Crystal record: LaScPd2Ga2 (P-3m1)

The starting structure is a calculated one from the Alexandria database (agm004744982).

Method
Our DFT code relaxed the cell in r2SCAN, with our DFT code's soft PAW datasets, plane waves to 500 eV, Gaussian smearing of 0.1 eV. A copy was also relaxed with PBEsol (our DFT code).

Computing times, on virtual CPUs of a shared Intel Xeon server
Method | k-points | One run
r2SCAN (our DFT code) | 10×10×5 | 78 s on 1 CPU
PBEsol (our DFT code) | 10×10×5 | 58 s on 1 CPU
r2SCAN+rVV10 (VASP) | 10×10×5 | not given
HSE06 (our DFT code) | 8×8×4 | 88 s on 4 CPUs
PBEsol+DMFT (w2dynamics) | 10×10×6 | not given
One run is the wall time to compute the 6-atom cell from scratch, at fixed geometry with those k-points, plus any analysis of its bands, orbitals and charges, which differs between methods. DMFT's k-points and times are for primitive cells, which can have fewer atoms, and one run covers its bands and all the iterations of its loop.

The plasma energy is the unscreened one, from the bands' slopes on the Fermi surface, which was sampled on a fine grid of its own, and not on the k-mesh. It is not the plasmon's energy, which is shifted by transitions between bands. Among metals that have been measured, Drude fits to optical data mostly come within 10% of such values for simple and noble metals. They are up to about 40% lower for transition metals and their compounds, and lower still for strongly correlated ones. The mean over directions is a root mean square. The resistivity is only the part that phonons cause in a perfect, ordered crystal, by the Boltzmann equation with harmonic phonons and no thermal expansion. In tests, half of 74 compounds measured 1.1 to 2 times r2SCAN's value, or 1.2 to 2.1 times PBEsol's, in part from their defects. A quarter measured more, carbides often several times as much, and a few about a third less than was computed. The mean over directions is the inverse of the mean conductivity, and is near a polycrystal's value.

Structure
The crystal is trigonal (P-3m1). Its primitive cell in extended XYZ format, in Å:
6
Lattice="4.4573 0 0 -2.2286 3.8601 0 0 0 6.9903" pbc="T T T"
Sc 0 0 3.495
Ga 0 2.573 4.881
Ga 2.229 1.287 2.11
Pd 0 2.573 2.104
Pd 2.229 1.287 4.886
La 0 0 0

Properties
Property | Method and value
Formation energy (eV/atom) | r2SCAN gives −0.908, PBEsol gives −0.864
Volume per atom (Å³) | r2SCAN gives 20.05, PBEsol gives 19.39
Resistivity from phonons at 300 K (mean over directions), in μΩ cm | r2SCAN gives 51.0, PBEsol gives 43.9
Drude plasma energy (mean over directions), in eV | r2SCAN gives 3.98, PBEsol gives 3.90

It has no band gap in r2SCAN. It has none in HSE06 either. VdW-DF2 in the program VASP disagrees on the volume per atom, giving 21.86 Å³. Dynamical mean-field theory (PBEsol+DMFT in w2dynamics; U = 5.1 eV and J = 0.7 eV on Pd d; no 4f states) describes the paramagnet at 600 K. Such results depend on U and J. The paramagnet is a Fermi liquid. It has a mass enhancement of 1.0 and no large unscreened d moment.

Stability
At 0 K, r2SCAN finds no imaginary vibration in a supercell of 192 atoms.